K2FeAs2O7 (P-421m)

The starting structure is that of K2CuP2O7 (P21212), with Cu replaced by Fe, and P replaced by As.

Method
VASP relaxed the atoms and the lattice in PBE+U, with PBE PAW potentials (O, K_sv, Fe_pv, As), a 520 eV cutoff, Gaussian smearing of 0.05 eV, U = 5.3 eV on Fe d and 3×3×4 k-points along the computed cell's own vectors. r2SCAN was run once at that geometry, with no U, from the same starting spins. The spins are collinear and spin–orbit coupling is left out, so no moment has an orbital part. An atom's moment is the part within a sphere round it, so the atoms' moments needn't add up to the cell's. In a test, such moments on V to Ni lay typically 0.2 to 0.4 μB from measured ordered moments. In a test, a search of spin orders like the one below ended with antiparallel spins for three in four known antiferromagnets, and with parallel ones for seven in eight ferromagnets.

Computing times, on virtual CPUs of a shared server
Method | k-points | Work | Runs | Total CPU time
PBE+U (VASP) | 3×3×4 | 1 cell of 24 atoms, relaxed | 4 | 56 min
r2SCAN (VASP) | 3×3×4 | 1 cell of 24 atoms, fixed geometry | 1 | 42 min
A total includes any relaxation, mostly from another method's geometry, and further runs for band edges, spin states, other properties or references, whose cells and meshes can differ.

The PBE+U formation energy is against the pure elements, each relaxed by the same method but with no U on Fe. It includes the fitted corrections of Wang et al. (2021) that the Materials Project uses: −0.687 eV for each O and −2.256 eV for each Fe. In a test on known compounds, such values lay typically 0.05 eV per atom from measured enthalpies, and over 0.18 in one case of ten. It doesn't show whether the crystal is stable against other compounds.

Structure
The crystal is tetragonal (P-421m). Its 24-atom cell in POSCAR format:
K2FeAs2O7
1.0
8.5183 0 0
0 8.5183 0
0 0 5.8181
O K Fe As
14 4 2 4
Direct
0 0.5 0.6605
0.5 0 0.3395
0.6915 0.4208 0.6711
0.1915 0.0792 0.3289
0.3085 0.5792 0.6711
0.8085 0.9208 0.3289
0.4208 0.3085 0.3289
0.9208 0.1915 0.6711
0.5792 0.6915 0.3289
0.0792 0.8085 0.6711
0.1366 0.6366 0.2487
0.6366 0.8634 0.7513
0.8634 0.3634 0.2487
0.3634 0.1366 0.7513
0.8348 0.6652 0.0104
0.3348 0.8348 0.9896
0.1652 0.3348 0.0104
0.6652 0.1652 0.9896
0.5 0.5 0.5
0 0 0.5
0.1385 0.6385 0.5373
0.6385 0.8615 0.4627
0.8615 0.3615 0.5373
0.3615 0.1385 0.4627

Spin moments in μB, in the same order of atoms:
PBE+U: 0.00 0.00 0.02 −0.02 0.02 −0.02 0.02 −0.02 0.02 −0.02 0.00 0.00 0.00 0.00 0.00 0.00 0.00 0.00 3.73 −3.73 0.00 0.00 0.00 0.00
r2SCAN: 0.00 0.00 0.05 −0.05 0.05 −0.05 0.05 −0.05 0.05 −0.05 0.00 0.00 0.00 0.00 0.00 0.00 0.00 0.00 3.63 −3.63 0.00 0.00 0.00 0.00

Results
Net spin moment of the 24-atom cell: PBE+U gives 0.00 μB, r2SCAN gives 0.00 μB
Formation energy: PBE+U gives −1.935 eV/atom
Volume: PBE+U gives 17.59 Å³ per atom

In PBE+U the state given has antiparallel spins that cancel, and a gap at the computed k-points. Its spins started with sizes of 5 μB on Fe. The crystal was first relaxed from a start with parallel spins, and one other pattern of signs was then tried at that geometry. That lay 3 meV per atom of Fe below the first state, so it was relaxed in its turn and is the one given. The first had parallel spins, with a net moment of 8.00 μB for this cell. So small a difference leaves the true order open. The relaxation kept the symmetry of the atoms and their starting spins. Any distortions of under 0.02 Å were then averaged out. The crystal started in the space group P21212 and ended in P-421m. That change may belong to this one state at 0 K, and need not be seen in a sample.